Relaxed structures: Xe

Hydrostatic pressure was applied to Xe. The atoms and the lattice relaxed at each pressure.

Xe (P63/mmc), relaxed in PBEsol+D3(BJ) (GPAW):
{"group": "P6_3/mmc", "cell": {"a": 4.219, "c": 6.889}, "sites": [["Xe", "2c", "1/3", "2/3", 0.25]]}

Xe (P63/mmc), at 2 GPa, relaxed in HSE06+D3 (VASP):
{"group": "P6_3/mmc", "cell": {"a": 4.107, "c": 6.707}, "sites": [["Xe", "2c", "1/3", "2/3", 0.25]]}

Xe (P63/mmc), at 2 GPa, relaxed in rev-vdW-DF2 (VASP):
{"group": "P6_3/mmc", "cell": {"a": 4.027, "c": 6.571}, "sites": [["Xe", "2c", "1/3", "2/3", 0.25]]}

Xe (P63/mmc), at 2 GPa, relaxed in r2SCAN+D3(BJ) (VASP):
{"group": "P6_3/mmc", "cell": {"a": 4.047, "c": 6.611}, "sites": [["Xe", "2c", "1/3", "2/3", 0.25]]}

Xe (P63/mmc), at 2 GPa, relaxed in PBEsol+D3(BJ) (GPAW):
{"group": "P6_3/mmc", "cell": {"a": 3.914, "c": 6.396}, "sites": [["Xe", "2c", "1/3", "2/3", 0.25]]}

Xe (P63/mmc), at 4 GPa, relaxed in HSE06+D3 (VASP):
{"group": "P6_3/mmc", "cell": {"a": 3.931, "c": 6.421}, "sites": [["Xe", "2c", "1/3", "2/3", 0.25]]}

Xe (P63/mmc), at 4 GPa, relaxed in rev-vdW-DF2 (VASP):
{"group": "P6_3/mmc", "cell": {"a": 3.882, "c": 6.34}, "sites": [["Xe", "2c", "1/3", "2/3", 0.25]]}

Xe (P63/mmc), at 4 GPa, relaxed in r2SCAN+D3(BJ) (VASP):
{"group": "P6_3/mmc", "cell": {"a": 3.904, "c": 6.379}, "sites": [["Xe", "2c", "1/3", "2/3", 0.25]]}

Xe (P63/mmc), at 4 GPa, relaxed in PBEsol+D3(BJ) (GPAW):
{"group": "P6_3/mmc", "cell": {"a": 3.787, "c": 6.189}, "sites": [["Xe", "2c", "1/3", "2/3", 0.25]]}

Xe (P63/mmc), at 6 GPa, relaxed in HSE06+D3 (VASP):
{"group": "P6_3/mmc", "cell": {"a": 3.823, "c": 6.245}, "sites": [["Xe", "2c", "1/3", "2/3", 0.25]]}

Xe (P63/mmc), at 6 GPa, relaxed in rev-vdW-DF2 (VASP):
{"group": "P6_3/mmc", "cell": {"a": 3.788, "c": 6.188}, "sites": [["Xe", "2c", "1/3", "2/3", 0.25]]}

Xe (P63/mmc), at 6 GPa, relaxed in r2SCAN+D3(BJ) (VASP):
{"group": "P6_3/mmc", "cell": {"a": 3.811, "c": 6.227}, "sites": [["Xe", "2c", "1/3", "2/3", 0.25]]}

Xe (P63/mmc), at 6 GPa, relaxed in PBEsol+D3(BJ) (GPAW):
{"group": "P6_3/mmc", "cell": {"a": 3.703, "c": 6.053}, "sites": [["Xe", "2c", "1/3", "2/3", 0.25]]}
